Relaxed structures: HgZn3S2Te2

In HgZn3S2Te2, every Zn atom was replaced by Be, Mg or Mn. Each began in the structure of HgZn3S2Te2, and the atoms and the lattice relaxed within its symmetry.

HgZn3S2Te2 (R3m), relaxed in vdW-DF3-opt2 (Quantum ESPRESSO):
{"group": "R3m", "cell": {"a": 4.129, "c": 41.383}, "sites": [["Hg", "3a", 0, 0, 0.3714], ["S", "3a", 0, 0, 0.5573], ["S", "3a", 0, 0, 0.8187], ["Te", "3a", 0, 0, 0.0728], ["Te", "3a", 0, 0, 0.3047], ["Zn", "3a", 0, 0, 0.1367], ["Zn", "3a", 0, 0, 0.6134], ["Zn", "3a", 0, 0, 0.8751]]}

HgZn3S2Te2 (R3m), relaxed in r2SCAN+rVV10 (our DFT code):
{"group": "R3m", "cell": {"a": 4.107, "c": 41.031}, "sites": [["Hg", "3a", 0, 0, 0.6285], ["S", "3a", 0, 0, 0.1815], ["S", "3a", 0, 0, 0.4426], ["Te", "3a", 0, 0, 0.695], ["Te", "3a", 0, 0, 0.9275], ["Zn", "3a", 0, 0, 0.1249], ["Zn", "3a", 0, 0, 0.3863], ["Zn", "3a", 0, 0, 0.8637]]}

HgZn3S2Te2 (R3m), relaxed in HSE06 (our DFT code):
{"group": "R3m", "cell": {"a": 4.158, "c": 41.223}, "sites": [["Hg", "3a", 0, 0, 0.6278], ["S", "3a", 0, 0, 0.1818], ["S", "3a", 0, 0, 0.4424], ["Te", "3a", 0, 0, 0.6946], ["Te", "3a", 0, 0, 0.9283], ["Zn", "3a", 0, 0, 0.125], ["Zn", "3a", 0, 0, 0.3858], ["Zn", "3a", 0, 0, 0.8643]]}

HgBe3S2Te2 (R3m), unstable to distortion according to a learned potential, relaxed in r2SCAN (our DFT code):
{"group": "R3m", "cell": {"a": 3.475, "c": 50.382}, "sites": [["Be", "3a", 0, 0, 0.15], ["Be", "3a", 0, 0, 0.5934], ["Be", "3a", 0, 0, 0.8721], ["Hg", "3a", 0, 0, 0.3646], ["S", "3a", 0, 0, 0.5527], ["S", "3a", 0, 0, 0.8305], ["Te", "3a", 0, 0, 0.1009], ["Te", "3a", 0, 0, 0.2859]]}

HgBe3S2Te2 (R3m), unstable to distortion according to a learned potential, relaxed in PBEsol (our DFT code):
{"group": "R3m", "cell": {"a": 3.429, "c": 49.118}, "sites": [["Be", "3a", 0, 0, 0.1488], ["Be", "3a", 0, 0, 0.5945], ["Be", "3a", 0, 0, 0.872], ["Hg", "3a", 0, 0, 0.3653], ["S", "3a", 0, 0, 0.553], ["S", "3a", 0, 0, 0.8296], ["Te", "3a", 0, 0, 0.0988], ["Te", "3a", 0, 0, 0.2881]]}

HgBe3S2Te2 (R3m), unstable to distortion according to a learned potential, relaxed in r2SCAN+rVV10 (our DFT code):
{"group": "R3m", "cell": {"a": 3.457, "c": 49.214}, "sites": [["Be", "3a", 0, 0, 0.1489], ["Be", "3a", 0, 0, 0.5948], ["Be", "3a", 0, 0, 0.8723], ["Hg", "3a", 0, 0, 0.3642], ["S", "3a", 0, 0, 0.5533], ["S", "3a", 0, 0, 0.8298], ["Te", "3a", 0, 0, 0.0988], ["Te", "3a", 0, 0, 0.288]]}

HgBe3S2Te2 (R3m), unstable to distortion according to a learned potential, relaxed in HSE06 (our DFT code):
{"group": "R3m", "cell": {"a": 3.458, "c": 51.819}, "sites": [["Be", "3a", 0, 0, 0.1283], ["Be", "3a", 0, 0, 0.4087], ["Be", "3a", 0, 0, 0.8487], ["Hg", "3a", 0, 0, 0.6341], ["S", "3a", 0, 0, 0.1687], ["S", "3a", 0, 0, 0.4482], ["Te", "3a", 0, 0, 0.7169], ["Te", "3a", 0, 0, 0.8963]]}

HgMg3S2Te2 (R3m), relaxed in r2SCAN (our DFT code):
{"group": "R3m", "cell": {"a": 4.308, "c": 42.343}, "sites": [["Hg", "3a", 0, 0, 0.3735], ["Mg", "3a", 0, 0, 0.1353], ["Mg", "3a", 0, 0, 0.615], ["Mg", "3a", 0, 0, 0.8751], ["S", "3a", 0, 0, 0.5571], ["S", "3a", 0, 0, 0.8172], ["Te", "3a", 0, 0, 0.0692], ["Te", "3a", 0, 0, 0.3076]]}

HgMg3S2Te2 (R3m), relaxed in vdW-DF3-opt2 (Quantum ESPRESSO):
{"group": "R3m", "cell": {"a": 4.309, "c": 42.431}, "sites": [["Hg", "3a", 0, 0, 0.6267], ["Mg", "3a", 0, 0, 0.1249], ["Mg", "3a", 0, 0, 0.3853], ["Mg", "3a", 0, 0, 0.8643], ["S", "3a", 0, 0, 0.1827], ["S", "3a", 0, 0, 0.4431], ["Te", "3a", 0, 0, 0.6927], ["Te", "3a", 0, 0, 0.9303]]}

HgMg3S2Te2 (R3m), relaxed in r2SCAN+rVV10 (our DFT code):
{"group": "R3m", "cell": {"a": 4.288, "c": 42.194}, "sites": [["Hg", "3a", 0, 0, 0.6265], ["Mg", "3a", 0, 0, 0.1249], ["Mg", "3a", 0, 0, 0.385], ["Mg", "3a", 0, 0, 0.8647], ["S", "3a", 0, 0, 0.1828], ["S", "3a", 0, 0, 0.443], ["Te", "3a", 0, 0, 0.6923], ["Te", "3a", 0, 0, 0.9307]]}

HgMg3S2Te2 (R3m), relaxed in HSE06 (our DFT code):
{"group": "R3m", "cell": {"a": 4.31, "c": 42.271}, "sites": [["Hg", "3a", 0, 0, 0.3738], ["Mg", "3a", 0, 0, 0.1352], ["Mg", "3a", 0, 0, 0.615], ["Mg", "3a", 0, 0, 0.875], ["S", "3a", 0, 0, 0.5571], ["S", "3a", 0, 0, 0.8171], ["Te", "3a", 0, 0, 0.069], ["Te", "3a", 0, 0, 0.3077]]}

HgMn3S2Te2 (R3m), spin-polarized, not the ground state, relaxed in r2SCAN (our DFT code) (doubtful: two programs disagree under PBEsol):
{"group": "R3m", "cell": {"a": 4.278, "c": 41.9}, "sites": [["Hg", "3a", 0, 0, 0.3735], ["Mn", "3a", 0, 0, 0.136], ["Mn", "3a", 0, 0, 0.6142], ["Mn", "3a", 0, 0, 0.8752], ["S", "3a", 0, 0, 0.5565], ["S", "3a", 0, 0, 0.817], ["Te", "3a", 0, 0, 0.0706], ["Te", "3a", 0, 0, 0.307]]}

HgMn3S2Te2 (R3m), spin-polarized, not the ground state, relaxed in r2SCAN+rVV10 (our DFT code):
{"group": "R3m", "cell": {"a": 4.254, "c": 41.692}, "sites": [["Hg", "3a", 0, 0, 0.6266], ["Mn", "3a", 0, 0, 0.1247], ["Mn", "3a", 0, 0, 0.3859], ["Mn", "3a", 0, 0, 0.8638], ["S", "3a", 0, 0, 0.1831], ["S", "3a", 0, 0, 0.4437], ["Te", "3a", 0, 0, 0.6929], ["Te", "3a", 0, 0, 0.9292]]}

HgMn3S2Te2 (R3m), spin-polarized, not the ground state, relaxed in HSE06 (our DFT code):
{"group": "R3m", "cell": {"a": 4.304, "c": 42.065}, "sites": [["Hg", "3a", 0, 0, 0.6262], ["Mn", "3a", 0, 0, 0.1248], ["Mn", "3a", 0, 0, 0.3852], ["Mn", "3a", 0, 0, 0.8646], ["S", "3a", 0, 0, 0.1832], ["S", "3a", 0, 0, 0.4432], ["Te", "3a", 0, 0, 0.6925], ["Te", "3a", 0, 0, 0.9304]]}

HgMn3S2Te2 (R3m), spin-polarized, not the ground state, relaxed in LDA (CP2K):
{"group": "R3m", "cell": {"a": 4.142, "c": 40.842}, "sites": [["Hg", "3a", 0, 0, 0.6269], ["Mn", "3a", 0, 0, 0.1247], ["Mn", "3a", 0, 0, 0.3879], ["Mn", "3a", 0, 0, 0.8616], ["S", "3a", 0, 0, 0.1829], ["S", "3a", 0, 0, 0.4447], ["Te", "3a", 0, 0, 0.6941], ["Te", "3a", 0, 0, 0.9272]]}

HgMn3S2Te2 (R3m), held on the lattice of HgZn3S2Te2, spin-polarized, relaxed in r2SCAN (our DFT code):
{"group": "R3m", "cell": {"a": 4.134, "c": 41.19}, "sites": [["Hg", "3a", 0, 0, 0.3729], ["Mn", "3a", 0, 0, 0.1369], ["Mn", "3a", 0, 0, 0.6131], ["Mn", "3a", 0, 0, 0.8752], ["S", "3a", 0, 0, 0.5558], ["S", "3a", 0, 0, 0.8169], ["Te", "3a", 0, 0, 0.072], ["Te", "3a", 0, 0, 0.3072]]}

HgMn3S2Te2 (R3m), held on the lattice of HgZn3S2Te2, spin-polarized, relaxed in PBEsol (our DFT code):
{"group": "R3m", "cell": {"a": 4.1, "c": 40.912}, "sites": [["Hg", "3a", 0, 0, 0.3724], ["Mn", "3a", 0, 0, 0.1386], ["Mn", "3a", 0, 0, 0.6116], ["Mn", "3a", 0, 0, 0.8757], ["S", "3a", 0, 0, 0.5552], ["S", "3a", 0, 0, 0.8172], ["Te", "3a", 0, 0, 0.0735], ["Te", "3a", 0, 0, 0.3059]]}

HgMn3S2Te2 (R3m), held on the lattice of HgZn3S2Te2, spin-polarized, relaxed in r2SCAN+rVV10 (our DFT code):
{"group": "R3m", "cell": {"a": 4.108, "c": 41.037}, "sites": [["Hg", "3a", 0, 0, 0.6272], ["Mn", "3a", 0, 0, 0.1248], ["Mn", "3a", 0, 0, 0.3872], ["Mn", "3a", 0, 0, 0.8628], ["S", "3a", 0, 0, 0.1832], ["S", "3a", 0, 0, 0.4444], ["Te", "3a", 0, 0, 0.6927], ["Te", "3a", 0, 0, 0.9277]]}

HgMn3S2Te2 (R3m), held on the lattice of HgZn3S2Te2, spin-polarized, relaxed in HSE06 (our DFT code):
{"group": "R3m", "cell": {"a": 4.16, "c": 41.206}, "sites": [["Hg", "3a", 0, 0, 0.6266], ["Mn", "3a", 0, 0, 0.1247], ["Mn", "3a", 0, 0, 0.3862], ["Mn", "3a", 0, 0, 0.8638], ["S", "3a", 0, 0, 0.1832], ["S", "3a", 0, 0, 0.444], ["Te", "3a", 0, 0, 0.6923], ["Te", "3a", 0, 0, 0.9291]]}
